In2Ga2P2AsSb (C2)

In2Ga2P2AsSb was derived from In4P2AsSb (I-4; itself made from InP by substitution) by making a 1 + 1 superlattice of In and Ga (001) planes.

VASP relaxed the cell in HSE06, with PBE PAW potentials (P, Ga_d, As, In_d, Sb_GW), a 450 eV cutoff, Gaussian smearing of 0.02 eV, 25% exact exchange screened at 0.2 1/Å, and energies, forces and stresses corrected to twice the k-points along each axis by r2SCAN's change. That geometry also served for PBEsol+SOC (GPAW). A copy was also relaxed with r2SCAN (VASP).

Computing times, on virtual CPUs of a shared Intel Xeon server
Method | k-points | One run
HSE06 (VASP) | 2×2×2 | not given
r2SCAN (VASP) | 4×4×4 | not given
PBEsol+SOC (GPAW) | 4×4×4 | 4.1 min on 2 CPUs
rSCAN (GPAW) | 4×4×4 | 3.9 min on 8 CPUs
TASK (VASP) | 4×4×4 | not given
N12-SX (VASP) | 3×3×3 | not given
One run is the wall time to compute the 8-atom cell from scratch, at fixed geometry with those k-points, plus any analysis of its bands, orbitals and charges, which differs between methods. Semilocal runs correct the energies, forces and stresses of HSE06 (VASP) for a coarse k-mesh, and a single run's time leaves them out.

The formation energy's elemental references include orthorhombic P. The HSE06 k-mesh is coarse, which can put its gap about 0.1 eV off.

The crystal is monoclinic (C2). Its primitive cell in POSCAR format:
In2Ga2P2AsSb
1.0
5.867 -0.0153 0
-0.0153 5.8756 0
2.9258 2.9301 5.898
P As Ga In Sb
2 1 2 2 1
Direct
0.7392 0.2392 0.5215
0.0094 0.0094 0.9812
0.5091 0.5091 0.9819
0.3823 0.3476 0.7572
0.8604 0.8952 0.7572
0.1071 0.6185 0.2411
0.6519 0.1405 0.2411
0.2406 0.7406 0.5189

Property | HSE06 | r2SCAN | PBEsol+SOC
Band gap (eV) | 1.01 | 0.57 | 0.11
Formation energy (eV/atom) | −0.326 | −0.336 | n/a
Volume per atom (Å³) | 25.41 | 25.56 | n/a
Harmonic-mean electron mass (m_e) | n/a | 0.054 | n/a

In HSE06 the gap is direct; the valence edge is mainly Sb p and P p. PBEsol in the program VASP disagrees on the formation energy, giving −0.195 eV/atom. The tight-binding model GFN1-xTB has no result, as it failed a test of convergence.

At 0 K, the machine-learned potential SevenNet-0 finds no imaginary vibration in a supercell of 64 atoms.